Relaxed structures: CaFeIrP2

In CaFeIrP2, one P atom in 10 was replaced by S or Sb. All runs used one cell of 25 atoms, in which the atoms and the lattice relaxed.

CaFeIrP2 (I-4m2), relaxed in r2SCAN+SOC:
{"group": "I-4m2", "cell": {"a": 3.917, "c": 9.819}, "sites": [["Ca", "2a", 0, 0, 0], ["Fe", "2d", 0, 0.5, 0.75], ["Ir", "2c", 0, 0.5, 0.25], ["P", "4e", 0, 0, 0.3719]]}

CaFeIrP2 (I-4m2), relaxed in HSE06:
{"group": "I-4m2", "cell": {"a": 3.918, "c": 9.632}, "sites": [["Ca", "2a", 0, 0, 0], ["Fe", "2d", 0, 0.5, 0.75], ["Ir", "2c", 0, 0.5, 0.25], ["P", "4e", 0, 0, 0.3732]]}

S substituting for P in CaFeIrP2 (I-4m2), 1 in 10, relaxed in r2SCAN (doubtful: the cells may differ in a second way, such as a distortion that only some of them made, so their differences needn't come from the stated change):
25
Lattice="1.9235 -5.7893 -5.473 -5.7709 -1.93 -5.473 -1.9235 5.7893 -5.473" pbc="T T T"
Fe -3.832 -1.926 -13.683
Ir -5.771 0 -13.684
P -5.757 -1.916 -12.461
Ca -3.847 -3.863 -10.935
Ca -3.844 0.004 -10.938
Ca -0.001 0.003 -10.935
P -1.935 -5.779 -9.433
P -5.743 -1.929 -9.427
P -1.924 -1.93 -9.377
P -5.798 1.928 -9.427
P -1.912 1.919 -9.433
Ir -3.853 1.929 -8.253
Fe -1.923 -3.867 -8.197
Ir -3.853 -1.933 -8.167
Ir 0.006 -1.927 -8.167
Fe -5.771 0 -8.232
Fe -1.925 0.007 -8.197
P -3.861 -3.874 -6.988
P 0.007 -3.885 -7.009
P -3.854 0.026 -7.009
S -3.847 3.859 -7.028
Ca -1.924 -1.93 -5.485
Ca -1.927 1.926 -5.465
Ir -1.918 0.001 -2.78
Fe -0.015 -1.934 -2.737

S substituting for P in CaFeIrP2 (I-4m2), 1 in 10, relaxed in PBEsol (doubtful: it relaxed to a cell whose proportions differ from the given one's by over 8%):
25
Lattice="1.9376 -5.8277 -4.9557 -5.8137 -1.9428 -4.9557 -1.9376 5.8277 -4.9557" pbc="T T T"
Fe -3.861 -1.942 -12.443
Ir -5.814 0 -12.405
P -5.794 -1.914 -11.144
Ca -3.819 -3.837 -9.902
Ca -3.825 -0.051 -9.919
Ca -0.057 -0.048 -9.902
P -1.957 -5.816 -8.69
P -5.785 -1.928 -8.684
P -5.842 1.928 -8.684
P -1.919 1.93 -8.69
P -1.938 -1.943 -8.458
Fe -5.814 0 -7.453
Ir -3.875 1.917 -7.524
Fe -1.936 -3.899 -7.366
Fe -1.94 0.014 -7.366
Ir -3.917 -1.948 -7.341
Ir 0.041 -1.937 -7.341
S -3.876 3.885 -6.339
P -3.896 -3.914 -6.188
P 0.019 -3.919 -6.2
P -3.895 0.034 -6.2
Ca -1.938 -1.943 -4.968
Ca -1.988 1.994 -4.963
Ir -1.939 0.025 -2.568
Fe -0.015 -1.943 -2.532

S substituting for P in CaFeIrP2 (I-4m2), 1 in 10, relaxed in r2SCAN+SOC (doubtful: the cells may differ in a second way, such as a distortion that only some of them made, so their differences needn't come from the stated change):
25
Lattice="1.9233 -5.7879 -5.4693 -5.7702 -1.9294 -5.4693 -1.9233 5.7879 -5.4693" pbc="T T T"
Fe -3.831 -1.926 -13.678
Ir -5.77 0 -13.673
P -5.754 -1.918 -12.452
Ca -3.846 -3.862 -10.928
Ca -3.843 0.004 -10.931
Ca -0.001 0.003 -10.928
P -1.935 -5.775 -9.427
P -5.746 -1.927 -9.423
P -1.923 -1.929 -9.372
P -5.795 1.926 -9.423
P -1.912 1.917 -9.427
Fe -1.923 -3.865 -8.189
Ir -3.853 -1.932 -8.165
Ir 0.007 -1.926 -8.165
Fe -5.77 0 -8.225
Fe -1.924 0.006 -8.189
Ir -3.851 1.927 -8.245
P -3.863 -3.871 -6.983
P 0.007 -3.881 -7.001
P -3.854 0.023 -7.001
S -3.847 3.859 -7.023
Ca -1.923 -1.929 -5.481
Ca -1.927 1.926 -5.461
Ir -1.919 0.002 -2.776
Fe -0.016 -1.933 -2.739

S substituting for P in CaFeIrP2 (I-4m2), 1 in 10, relaxed in HSE06 (doubtful: the cells may differ in a second way, such as a distortion that only some of them made, so their differences needn't come from the stated change):
25
Lattice="1.9299 -5.8028 -5.2863 -5.7903 -1.9345 -5.2863 -1.9299 5.8028 -5.2863" pbc="T T T"
Fe -3.844 -1.93 -13.236
Ir -5.79 0 -13.233
P -5.767 -1.914 -12.018
Ca -3.846 -3.858 -10.564
Ca -3.848 -0.009 -10.572
Ca -0.014 -0.01 -10.564
P -1.937 -5.782 -9.139
P -5.766 -1.928 -9.13
P -5.814 1.927 -9.13
P -1.923 1.914 -9.139
P -1.93 -1.934 -9.028
Fe -5.79 0 -7.956
Ir -3.865 1.931 -7.971
Fe -1.929 -3.877 -7.899
Ir -3.876 -1.936 -7.877
Ir 0.016 -1.933 -7.877
Fe -1.931 0.008 -7.898
S -3.86 3.868 -6.783
P -3.883 -3.889 -6.732
P 0.014 -3.896 -6.742
P -3.874 0.027 -6.742
Ca -1.93 -1.934 -5.298
Ca -1.942 1.943 -5.286
Fe -0.016 -1.939 -2.664
Ir -1.926 0.003 -2.685

Sb substituting for P in CaFeIrP2 (I-4m2), 1 in 10, relaxed in r2SCAN (doubtful: the cells may differ in a second way, such as a distortion that only some of them made, so their differences needn't come from the stated change):
25
Lattice="1.9492 -5.8279 -5.5134 -5.8527 -1.9444 -5.5134 -1.9492 5.8279 -5.5134" pbc="T T T"
Fe -3.966 -1.952 -13.862
Ir -5.852 -0.002 -13.752
Ca -3.991 -3.985 -10.991
Ca -3.994 0.093 -10.994
P -1.991 -5.833 -9.486
P -5.796 -1.94 -9.478
P -5.908 1.937 -9.478
P -1.911 1.947 -9.486
P -1.951 -1.943 -9.408
Ir -3.905 1.916 -8.424
Fe -1.958 -3.886 -8.273
Fe -5.852 -0.002 -8.268
Fe -1.945 0 -8.273
Ir -0.015 -1.958 -8.227
Ir -3.888 -1.928 -8.227
P -3.889 -3.883 -7.073
P -0.006 -3.94 -7.109
P -0.014 -0.004 -7.073
P -3.897 0.053 -7.109
Sb -3.9 3.885 -6.767
Ca -1.951 -1.943 -5.529
Ca -5.764 -1.846 -5.478
Ca -1.857 1.848 -5.481
Ir -1.947 0.025 -2.911
Fe 0.064 -1.935 -2.836

Sb substituting for P in CaFeIrP2 (I-4m2), 1 in 10, relaxed in PBEsol (doubtful: it relaxed to a cell whose proportions differ from the given one's by over 8%):
25
Lattice="1.9646 -5.8877 -4.9743 -5.8952 -1.963 -4.9743 -1.9646 5.8877 -4.9743" pbc="T T T"
Fe -4.004 -1.965 -12.549
Ir -5.895 0 -12.431
P -5.88 -1.953 -11.228
Ca -3.894 -7.795 -9.922
Ca -3.967 -3.981 -9.922
Ca -3.988 0.036 -9.943
P -1.989 -5.871 -8.697
P -5.86 -1.956 -8.698
P -1.942 1.946 -8.697
P -5.93 1.956 -8.698
P -1.965 -1.963 -8.486
Ir -3.93 1.884 -7.599
Fe -5.895 0 -7.463
Fe -1.972 -3.928 -7.418
Ir -3.952 -1.955 -7.403
Ir 0.022 -1.97 -7.403
Fe -1.958 0.003 -7.418
P 0.011 -3.953 -6.252
P -3.946 -3.936 -6.254
P -3.942 0.028 -6.252
Sb -3.93 3.925 -6.093
Ca -1.965 -1.963 -4.979
Ca -1.907 1.927 -4.969
Fe 0.074 -1.961 -2.601
Ir -1.965 0.078 -2.625

Sb substituting for P in CaFeIrP2 (I-4m2), 1 in 10, relaxed in r2SCAN+SOC (doubtful: the cells may differ in a second way, such as a distortion that only some of them made, so their differences needn't come from the stated change):
25
Lattice="1.949 -5.8277 -5.5071 -5.8516 -1.9441 -5.5071 -1.949 5.8277 -5.5071" pbc="T T T"
Fe -3.965 -1.951 -13.847
Ir -5.851 -0.001 -13.737
Ca -3.99 -3.985 -10.979
Ca -3.994 0.093 -10.983
P -1.989 -5.832 -9.477
P -5.796 -1.941 -9.469
P -5.906 1.938 -9.469
P -1.912 1.946 -9.477
P -1.951 -1.943 -9.398
Ir -3.904 1.916 -8.413
Fe -1.957 -3.886 -8.263
Fe -5.851 -0.001 -8.26
Fe -1.945 -0.001 -8.263
Ir -0.014 -1.957 -8.218
Ir -3.888 -1.929 -8.218
P -3.888 -3.883 -7.064
P -0.004 -3.938 -7.099
P -0.014 -0.003 -7.064
P -3.898 0.051 -7.099
Sb -3.9 3.885 -6.758
Ca -1.951 -1.943 -5.522
Ca -5.763 -1.845 -5.472
Ca -1.857 1.849 -5.476
Ir -1.946 0.025 -2.906
Fe 0.063 -1.936 -2.833

Sb substituting for P in CaFeIrP2 (I-4m2), 1 in 10, relaxed in HSE06 (doubtful: it relaxed to a cell whose proportions differ from the given one's by over 8%):
25
Lattice="1.973 -5.9265 -4.9517 -5.9185 -1.9753 -4.9517 -1.973 5.9265 -4.9517" pbc="T T T"
Fe -4.014 -1.976 -12.486
Ir -5.919 0 -12.388
P -5.903 -1.962 -11.2
Ca -3.901 -7.846 -9.879
Ca -3.99 -4.007 -9.879
Ca -4.009 0.041 -9.896
P -1.984 -5.909 -8.645
P -5.895 -1.973 -8.64
P -5.942 1.973 -8.64
P -1.962 1.958 -8.645
P -1.973 -1.975 -8.457
Ir -3.944 1.896 -7.537
Fe -1.98 -3.948 -7.388
Ir -3.96 -1.974 -7.385
Ir 0.015 -1.977 -7.385
Fe -5.919 0 -7.421
Fe -1.966 -0.003 -7.388
P -3.961 -3.964 -6.248
P 0.013 -3.963 -6.24
P -3.958 0.013 -6.24
Sb -3.946 3.951 -6.068
Ca -1.973 -1.975 -4.952
Ca -1.909 1.935 -4.945
Fe 0.069 -1.975 -2.583
Ir -1.974 0.079 -2.585
